Relaxed structures: Co4Pd3Mn2

In Co4Pd3Mn2, a fraction x of the Pd atoms was replaced by Pt. Every composition used one cell of 9 atoms with 3 of these sites, and the atoms and the lattice relaxed.

Co4Pt3Mn2 (C2/m), spin-polarized, relaxed in r2SCAN (doubtful: it relaxed to a cell whose proportions differ from the given one's by over 8%):
{"group": "C2/m", "cell": {"a": 11.647, "b": 3.56, "c": 6.162, "beta": 109.43}, "sites": [["Co", "4i", 0.1125, 0, 0.6928], ["Co", "4i", 0.1627, 0.5, 0.9853], ["Mn", "4i", 0.2251, 0, 0.3125], ["Pt", "2a", 0, 0, 0], ["Pt", "4i", 0.064, 0.5, 0.3527]]}
